Relaxed structures: HfZrSnSe6

Biaxial strain was applied to HfZrSnSe6 in the (0001) plane. Positive strain is tensile. The atoms and the rest of the lattice relaxed, so that the only stress is the imposed one.

HfZrSnSe6 (P3m1), -1% biaxial strain in the (0001) plane, relaxed in PBE+D3(BJ) (VASP):
{"group": "P3m1", "cell": {"a": 3.725, "c": 18.292}, "sites": [["Hf", "1a", 0, 0, 0.332], ["Se", "1b", "1/3", "2/3", 0.2456], ["Se", "1b", "1/3", "2/3", 0.5781], ["Se", "1b", "1/3", "2/3", 0.913], ["Se", "1c", "2/3", "1/3", 0.0885], ["Se", "1c", "2/3", "1/3", 0.4184], ["Se", "1c", "2/3", "1/3", 0.7563], ["Sn", "1a", 0, 0, 0.6672], ["Zr", "1a", 0, 0, 0.0008]]}

HfZrSnSe6 (P3m1), +1% biaxial strain in the (0001) plane, relaxed in PBE+D3(BJ) (VASP):
{"group": "P3m1", "cell": {"a": 3.8, "c": 18.106}, "sites": [["Hf", "1a", 0, 0, 0.3323], ["Se", "1b", "1/3", "2/3", 0.2469], ["Se", "1b", "1/3", "2/3", 0.5786], ["Se", "1b", "1/3", "2/3", 0.9136], ["Se", "1c", "2/3", "1/3", 0.0872], ["Se", "1c", "2/3", "1/3", 0.4178], ["Se", "1c", "2/3", "1/3", 0.7559], ["Sn", "1a", 0, 0, 0.6672], ["Zr", "1a", 0, 0, 0.0006]]}

HfZrSnSe6 (P3m1), +2% biaxial strain in the (0001) plane, relaxed in PBE+D3(BJ) (VASP):
{"group": "P3m1", "cell": {"a": 3.838, "c": 18.004}, "sites": [["Hf", "1a", 0, 0, 0.3324], ["Se", "1b", "1/3", "2/3", 0.2475], ["Se", "1b", "1/3", "2/3", 0.5788], ["Se", "1b", "1/3", "2/3", 0.9139], ["Se", "1c", "2/3", "1/3", 0.0865], ["Se", "1c", "2/3", "1/3", 0.4175], ["Se", "1c", "2/3", "1/3", 0.7558], ["Sn", "1a", 0, 0, 0.6673], ["Zr", "1a", 0, 0, 0.0004]]}

HfZrSnSe6 (P3m1), +2% biaxial strain in the (0001) plane, other dimensions held, relaxed in PBE+D3(BJ) (VASP):
{"group": "P3m1", "cell": {"a": 3.838, "c": 18.201}, "sites": [["Hf", "1a", 0, 0, 0.3322], ["Se", "1b", "1/3", "2/3", 0.2481], ["Se", "1b", "1/3", "2/3", 0.5796], ["Se", "1b", "1/3", "2/3", 0.9149], ["Se", "1c", "2/3", "1/3", 0.0859], ["Se", "1c", "2/3", "1/3", 0.4165], ["Se", "1c", "2/3", "1/3", 0.7549], ["Sn", "1a", 0, 0, 0.6672], ["Zr", "1a", 0, 0, 0.0006]]}
